Relaxed structures: BiTaSe4

Sheets with different numbers of (100) layers were taken from layered BiTaSe4, stacked as in the bulk. Indices refer to the conventional cell of the ordered crystal (Cm). Each sheet stands free in vacuum, and its atoms and in-plane lattice relaxed.

A sheet of BiTaSe4 (Cm), 1 layer, relaxed in PBE+D3(BJ) (VASP):
6
Lattice="6.8012 0 0 0 3.6002 0 0 0 16.4643" pbc="T T F"
Se 2.445 0 6.512
Se 5.428 1.8 6.511
Ta 3.484 1.8 8.076
Bi 0.082 0 8.387
Se 2.603 0 9.835
Se 5.297 1.8 9.982

A sheet of BiTaSe4 (Cm), 2 layers, relaxed in PBE+D3(BJ) (VASP):
12
Lattice="6.7882 0 0 0 3.5965 0 0 0 22.561" pbc="T T F"
Se 5.232 1.798 6.39
Se 2.503 0 6.518
Bi 0.005 0 8.024
Ta 3.401 1.798 8.252
Se 2.388 0 9.846
Se 5.33 1.798 9.864
Se 6.639 0 12.665
Se 3.644 1.798 12.684
Ta 4.696 0 14.221
Bi 1.297 1.798 14.573
Se 3.827 1.798 15.999
Se 6.498 0 16.149
